Relaxed structures: AgIn

The crystal structure of AgIn was changed from P4mm to CuPt type, Cmm2 or CsCl type. The composition was held, and the atoms and the lattice relaxed within each structure's symmetry.

AgIn (P4mm), started as P4mm, unstable to distortion according to a learned potential, relaxed in PBE (Quantum ESPRESSO):
{"group": "P4mm", "cell": {"a": 3.137, "c": 13.21}, "sites": [["Ag", "1a", 0, 0, 0.0017], ["Ag", "1a", 0, 0, 0.6832], ["Ag", "1b", 0.5, 0.5, 0.1463], ["In", "1a", 0, 0, 0.31], ["In", "1b", 0.5, 0.5, 0.5165], ["In", "1b", 0.5, 0.5, 0.8424]]}

AgIn (R-3m), unstable to distortion according to a learned potential, relaxed in PBE (Quantum ESPRESSO):
{"group": "R-3m", "cell": {"a": 3.248, "c": 14.142}, "sites": [["Ag", "3b", 0, 0, 0.5], ["In", "3a", 0, 0, 0]]}

AgIn (Pm-3m), unstable to distortion according to a learned potential, relaxed in PBE (Quantum ESPRESSO):
{"group": "Pm-3m", "cell": {"a": 3.519}, "sites": [["Ag", "1b", 0.5, 0.5, 0.5], ["In", "1a", 0, 0, 0]]}
